Relaxed structures: Zr4Zn3Al

One point defect at a time was put into Zr4Zn3Al: Zn vacancy (site 1 of 2); Al-on-Zn antisite (site 1 of 2); B interstitial. The perfect cell has 32 atoms. Its lattice was held, and the atoms relaxed.

Zr4Zn3Al (P4/mmm), relaxed in PBEsol:
{"group": "P4/mmm", "cell": {"a": 3.049, "c": 15.492}, "sites": [["Al", "1d", 0.5, 0.5, 0.5], ["Zn", "1c", 0.5, 0.5, 0], ["Zn", "2h", 0.5, 0.5, 0.2459], ["Zr", "2g", 0, 0, 0.1235], ["Zr", "2g", 0, 0, 0.3702]]}

A neutral Zn vacancy (site 1 of 2) in Zr4Zn3Al (P4/mmm), 32-atom cell, relaxed in r2SCAN:
{"group": "I4/mmm", "cell": {"a": 6.249, "c": 30.41}, "sites": [["Al", "4d", 0, 0.5, 0.25], ["Al", "4e", 0, 0, 0.2498], ["Zn", "2b", 0, 0, 0.5], ["Zn", "4c", 0, 0.5, 0], ["Zn", "4e", 0, 0, 0.1203], ["Zn", "4e", 0, 0, 0.3794], ["Zn", "8g", 0, 0.5, 0.1209], ["Zr", "16m", 0.2468, 0.2468, 0.0595], ["Zr", "16m", 0.2499, 0.2499, 0.3158]]}

A neutral Zn vacancy (site 1 of 2) in Zr4Zn3Al (P4/mmm), 32-atom cell, relaxed in PBEsol:
{"group": "I4/mmm", "cell": {"a": 6.099, "c": 30.983}, "sites": [["Al", "4d", 0, 0.5, 0.25], ["Al", "4e", 0, 0, 0.2501], ["Zn", "2a", 0, 0, 0], ["Zn", "4c", 0, 0.5, 0], ["Zn", "4e", 0, 0, 0.1213], ["Zn", "4e", 0, 0, 0.3789], ["Zn", "8g", 0, 0.5, 0.1215], ["Zr", "16m", 0.2478, 0.2478, 0.44], ["Zr", "16m", 0.2497, 0.2497, 0.1844]]}

A neutral Al-on-Zn antisite (site 1 of 2) in Zr4Zn3Al (P4/mmm), 32-atom cell, relaxed in r2SCAN:
{"group": "I4/mmm", "cell": {"a": 6.249, "c": 30.41}, "sites": [["Al", "2a", 0, 0, 0], ["Al", "4d", 0, 0.5, 0.25], ["Al", "4e", 0, 0, 0.25], ["Zn", "2b", 0, 0, 0.5], ["Zn", "4c", 0, 0.5, 0], ["Zn", "4e", 0, 0, 0.1233], ["Zn", "4e", 0, 0, 0.3767], ["Zn", "8g", 0, 0.5, 0.1231], ["Zr", "16m", 0.2488, 0.2488, 0.4377], ["Zr", "16m", 0.2499, 0.2499, 0.1851]]}

A neutral Al-on-Zn antisite (site 1 of 2) in Zr4Zn3Al (P4/mmm), 32-atom cell, relaxed in PBEsol:
{"group": "I4/mmm", "cell": {"a": 6.099, "c": 30.983}, "sites": [["Al", "2b", 0, 0, 0.5], ["Al", "4d", 0, 0.5, 0.25], ["Al", "4e", 0, 0, 0.25], ["Zn", "2a", 0, 0, 0], ["Zn", "4c", 0, 0.5, 0], ["Zn", "4e", 0, 0, 0.1236], ["Zn", "4e", 0, 0, 0.3765], ["Zn", "8g", 0, 0.5, 0.1234], ["Zr", "16m", 0.249, 0.249, 0.0625], ["Zr", "16m", 0.2499, 0.2499, 0.3147]]}

A neutral B interstitial in Zr4Zn3Al (P4/mmm), 32-atom cell, relaxed in r2SCAN:
{"group": "I4mm", "cell": {"a": 6.249, "c": 30.41}, "sites": [["Al", "2a", 0, 0, 0.4881], ["Al", "2a", 0, 0, 0.9901], ["Al", "4b", 0, 0.5, 0.4903], ["B", "2a", 0, 0, 0.5558], ["Zn", "2a", 0, 0, 0.1235], ["Zn", "2a", 0, 0, 0.2436], ["Zn", "2a", 0, 0, 0.3647], ["Zn", "2a", 0, 0, 0.623], ["Zn", "2a", 0, 0, 0.7433], ["Zn", "2a", 0, 0, 0.8642], ["Zn", "4b", 0, 0.5, 0.1212], ["Zn", "4b", 0, 0.5, 0.2433], ["Zn", "4b", 0, 0.5, 0.3642], ["Zr", "8c", 0.2465, 0.2465, 0.0575], ["Zr", "8c", 0.2488, 0.2488, 0.6828], ["Zr", "8c", 0.2495, 0.2495, 0.9258], ["Zr", "8c", 0.2499, 0.2499, 0.8041]]}

A neutral B interstitial in Zr4Zn3Al (P4/mmm), 32-atom cell, relaxed in PBEsol:
{"group": "I4mm", "cell": {"a": 6.099, "c": 30.983}, "sites": [["Al", "2a", 0, 0, 0.4888], ["Al", "2a", 0, 0, 0.9899], ["Al", "4b", 0, 0.5, 0.4906], ["B", "2a", 0, 0, 0.5558], ["Zn", "2a", 0, 0, 0.1225], ["Zn", "2a", 0, 0, 0.2433], ["Zn", "2a", 0, 0, 0.3649], ["Zn", "2a", 0, 0, 0.6222], ["Zn", "2a", 0, 0, 0.7432], ["Zn", "2a", 0, 0, 0.8647], ["Zn", "4b", 0, 0.5, 0.1207], ["Zn", "4b", 0, 0.5, 0.2433], ["Zn", "4b", 0, 0.5, 0.3647], ["Zr", "8c", 0.2427, 0.2427, 0.0575], ["Zr", "8c", 0.2493, 0.2493, 0.6826], ["Zr", "8c", 0.2495, 0.2495, 0.9259], ["Zr", "8c", 0.2499, 0.2499, 0.8043]]}
